Trigonal BaSrCuGa from first principles

This crystal was modelled from BaSrIrGa (R3m) by replacing Ir by Cu.

How was it computed?
Structure relaxed by r2SCAN in a DFT program. Relaxed separately: PBEsol.

Computing times, on virtual CPUs of a shared AMD EPYC server
Method | k-points | One run
r2SCAN | 10×10×10 | 2.1 min on 1 CPU
PBEsol | 10×10×10 | 76 s on 1 CPU
r2SCAN+rVV10 | 10×10×10 | 72 s on 1 CPU
HSEsol | 8×8×8 | 50 s on 8 CPUs
HSE06 | 8×8×8 | 58 s on 8 CPUs
One run is the wall time to compute the 4-atom cell from scratch, at fixed geometry with those k-points, plus any analysis of its bands, orbitals and charges, which differs between methods.

The plasma energy is the unscreened one, from the bands' slopes on the Fermi surface, which was sampled on a fine grid of its own, and not on the k-mesh. It is not the plasmon's energy, which is shifted by transitions between bands. Among metals that have been measured, Drude fits to optical data mostly come within 10% of such values for simple and noble metals. They are up to about 40% lower for transition metals and their compounds, and lower still for strongly correlated ones. The mean over directions is a root mean square, and can be far from the value in any one direction: here the values in the basal plane and along c differ by a factor of up to 2.7. The resistivity is only the part that phonons cause in a perfect, ordered crystal, by the Boltzmann equation with harmonic phonons and no thermal expansion. In tests, half of 74 compounds measured 1.1 to 2 times r2SCAN's value, or 1.2 to 2.1 times PBEsol's, in part from their defects. A quarter measured more, carbides often several times as much, and a few about a third less than was computed. The mean over directions is the inverse of the mean conductivity, and is near a polycrystal's value.

Where are the atoms?
The crystal is trigonal, R3m (No. 160, hexagonal axes), with a = 4.420 Å, c = 25.511 Å. Its sites are Ga 3a (0, 0, 0.7542); Sr 3a (0, 0, 0.1666); Ba 3a (0, 0, 0.0011); Cu 3a (0, 0, 0.4212).

What does the calculation predict?
Property | r2SCAN | PBEsol
Formation energy (eV/atom) | −0.262 | −0.230
Volume per atom (Å³) | 35.96 | 33.93
Resistivity from phonons at 300 K (mean over directions), in μΩ cm | n/a | 76.6
Drude plasma energy (mean over directions), in eV | 2.08 | 2.44

It has no band gap in r2SCAN. It has none in HSEsol or HSE06 either.

What is known of its stability?
At 0 K, r2SCAN finds no imaginary vibration in a supercell of 256 atoms.